Relaxed structures: Pb2Cd2S3Se

In Pb2Cd2S3Se, every Cd atom was replaced by Mg, Zn or Hg. Each began in the structure of Pb2Cd2S3Se, and the atoms and the lattice relaxed within its symmetry.

Pb2Mg2S3Se (R-3m), relaxed in PBEsol (our DFT code):
{"group": "R-3m", "cell": {"a": 3.929, "c": 39.719}, "sites": [["Mg", "6c", 0, 0, 0.1304], ["Pb", "6c", 0, 0, 0.3822], ["S", "3b", 0, 0, 0.5], ["S", "6c", 0, 0, 0.2376], ["Se", "3a", 0, 0, 0]]}

Pb2Mg2S3Se (R-3m), relaxed in HSE06 (our DFT code):
{"group": "R-3m", "cell": {"a": 3.955, "c": 39.975}, "sites": [["Mg", "6c", 0, 0, 0.1305], ["Pb", "6c", 0, 0, 0.3823], ["S", "3b", 0, 0, 0.5], ["S", "6c", 0, 0, 0.2375], ["Se", "3a", 0, 0, 0]]}

Pb2Zn2S3Se (R-3m), unstable to distortion according to a learned potential, relaxed in PBEsol (our DFT code):
{"group": "R-3m", "cell": {"a": 3.845, "c": 39.176}, "sites": [["Pb", "6c", 0, 0, 0.3838], ["S", "3b", 0, 0, 0.5], ["S", "6c", 0, 0, 0.2347], ["Se", "3a", 0, 0, 0], ["Zn", "6c", 0, 0, 0.1313]]}

Pb2Zn2S3Se (R-3m), unstable to distortion according to a learned potential, relaxed in HSE06 (our DFT code):
{"group": "R-3m", "cell": {"a": 3.902, "c": 39.466}, "sites": [["Pb", "6c", 0, 0, 0.3834], ["S", "3b", 0, 0, 0.5], ["S", "6c", 0, 0, 0.2355], ["Se", "3a", 0, 0, 0], ["Zn", "6c", 0, 0, 0.1311]]}

Pb2Zn2S3Se (R-3m), unstable to distortion according to a learned potential, relaxed in LDA (CP2K):
{"group": "R-3m", "cell": {"a": 3.807, "c": 38.594}, "sites": [["Pb", "6c", 0, 0, 0.3834], ["S", "3b", 0, 0, 0.5], ["S", "6c", 0, 0, 0.2351], ["Se", "3a", 0, 0, 0], ["Zn", "6c", 0, 0, 0.1311]]}

Pb2Hg2S3Se (R-3m), unstable to distortion according to a learned potential, relaxed in PBEsol (our DFT code):
{"group": "R-3m", "cell": {"a": 4.054, "c": 39.393}, "sites": [["Hg", "6c", 0, 0, 0.1292], ["Pb", "6c", 0, 0, 0.3813], ["S", "3b", 0, 0, 0.5], ["S", "6c", 0, 0, 0.242], ["Se", "3a", 0, 0, 0]]}

Pb2Hg2S3Se (R-3m), unstable to distortion according to a learned potential, relaxed in HSE06 (our DFT code):
{"group": "R-3m", "cell": {"a": 4.097, "c": 39.807}, "sites": [["Hg", "6c", 0, 0, 0.1289], ["Pb", "6c", 0, 0, 0.3811], ["S", "3b", 0, 0, 0.5], ["S", "6c", 0, 0, 0.242], ["Se", "3a", 0, 0, 0]]}

Pb2Hg2S3Se (R-3m), unstable to distortion according to a learned potential, relaxed in LDA (CP2K):
{"group": "R-3m", "cell": {"a": 4.017, "c": 38.827}, "sites": [["Hg", "6c", 0, 0, 0.129], ["Pb", "6c", 0, 0, 0.3809], ["S", "3b", 0, 0, 0.5], ["S", "6c", 0, 0, 0.2426], ["Se", "3a", 0, 0, 0]]}

Pb2Mg2S3Se (R-3m), held on the lattice of Pb2Cd2S3Se, relaxed in r2SCAN (our DFT code):
{"group": "R-3m", "cell": {"a": 4.062, "c": 40.146}, "sites": [["Mg", "6c", 0, 0, 0.1302], ["Pb", "6c", 0, 0, 0.382], ["S", "3b", 0, 0, 0.5], ["S", "6c", 0, 0, 0.2378], ["Se", "3a", 0, 0, 0]]}

Pb2Mg2S3Se (R-3m), held on the lattice of Pb2Cd2S3Se, relaxed in PBEsol (our DFT code):
{"group": "R-3m", "cell": {"a": 4.02, "c": 39.613}, "sites": [["Mg", "6c", 0, 0, 0.1301], ["Pb", "6c", 0, 0, 0.382], ["S", "3b", 0, 0, 0.5], ["S", "6c", 0, 0, 0.2379], ["Se", "3a", 0, 0, 0]]}

Pb2Mg2S3Se (R-3m), held on the lattice of Pb2Cd2S3Se, relaxed in HSE06 (our DFT code):
{"group": "R-3m", "cell": {"a": 4.063, "c": 40.063}, "sites": [["Mg", "6c", 0, 0, 0.1303], ["Pb", "6c", 0, 0, 0.382], ["S", "3b", 0, 0, 0.5], ["S", "6c", 0, 0, 0.2379], ["Se", "3a", 0, 0, 0]]}

Pb2Mg2S3Se (R-3m), held on the lattice of Pb2Cd2S3Se, relaxed in LDA (CP2K):
{"group": "R-3m", "cell": {"a": 3.994, "c": 39.06}, "sites": [["Mg", "6c", 0, 0, 0.1296], ["Pb", "6c", 0, 0, 0.3814], ["S", "3b", 0, 0, 0.5], ["S", "6c", 0, 0, 0.2391], ["Se", "3a", 0, 0, 0]]}
